Crystal record: YHfZr2N (P4/mmm)

YHfZr2N was modelled from ScHfZr2N (P4/mmm) by replacing Sc by Y.

We optimised the atoms and lattice with plane-wave r2SCAN in our DFT code, keeping the symmetry. For comparison we relaxed it with PBEsol (our DFT code).

Computing times, on virtual CPUs of a shared AMD EPYC server
Method | k-points | One run
r2SCAN (our DFT code) | 8×8×8 | 43 s on 1 CPU
PBEsol (our DFT code) | 8×8×8 | 30 s on 1 CPU
MS2 (VASP) | 8×8×8 | not given
mBEEF (VASP) | 8×8×8 | not given
HSE06 (our DFT code) | 7×7×7 | 40 s on 4 CPUs
HSEsol+SOC (our DFT code) | 7×7×7 | 2.1 min on 12 CPUs
One run is the wall time to compute the 5-atom cell from scratch, at fixed geometry with those k-points, plus any analysis of its bands, orbitals and charges, which differs between methods.

The plasma energy is the unscreened one, from the bands' slopes on the Fermi surface, which was sampled on a fine grid of its own, and not on the k-mesh. It is not the plasmon's energy, which is shifted by transitions between bands. Among metals that have been measured, Drude fits to optical data mostly come within 10% of such values for simple and noble metals. They are up to about 40% lower for transition metals and their compounds, and lower still for strongly correlated ones. The mean over directions is a root mean square. Spin-orbit coupling can matter with Hf: in tests on metals with 5d elements, it lowered the plasma energy by 5% typically and 17% at most. The product ρλ of resistivity and mean free path follows from the Fermi surface alone, which was sampled on a fine grid of its own, and not on the k-mesh. It assumes one mean free path λ for all electrons, and gives neither ρ nor λ by itself. The smaller it is, the less resistivity a thin film's or wire's surfaces add. As a guide to real films it is rough: among metals that have been measured, fits to resistivity against thickness match it for some, and are larger for most, at times tenfold. The mean over directions is a harmonic one. Spin-orbit coupling can matter with Hf: in tests on W and Pt, it raised ρλ by 10 to 25%.

The crystal is tetragonal (P4/mmm). Its primitive cell in fractional coordinates:
a, b, c = 4.721, 4.721, 4.449 Å; α, β, γ = 90°, 90°, 90°
N 0.5 0.5 0.5
Y 0 0 0
Zr 0 0.5 0.5
Zr 0.5 0 0.5
Hf 0.5 0.5 0

Formation energy (eV/atom): r2SCAN gives −0.633, PBEsol gives −0.665
Volume per atom (Å³): r2SCAN gives 19.83, PBEsol gives 19.11
Drude plasma energy (mean over directions), in eV: r2SCAN gives 3.90, PBEsol gives 4.21
Resistivity times mean free path, ρλ (mean over directions), in 10⁻¹⁶ Ω m²: r2SCAN gives 11.8, PBEsol gives 10.5

It has no band gap in r2SCAN, and the states at the Fermi level are mainly Zr d and Y d. It has none in HSE06 or HSEsol+SOC either.

At 0 K, PBEsol in the program VASP finds no imaginary vibration at the zone centre.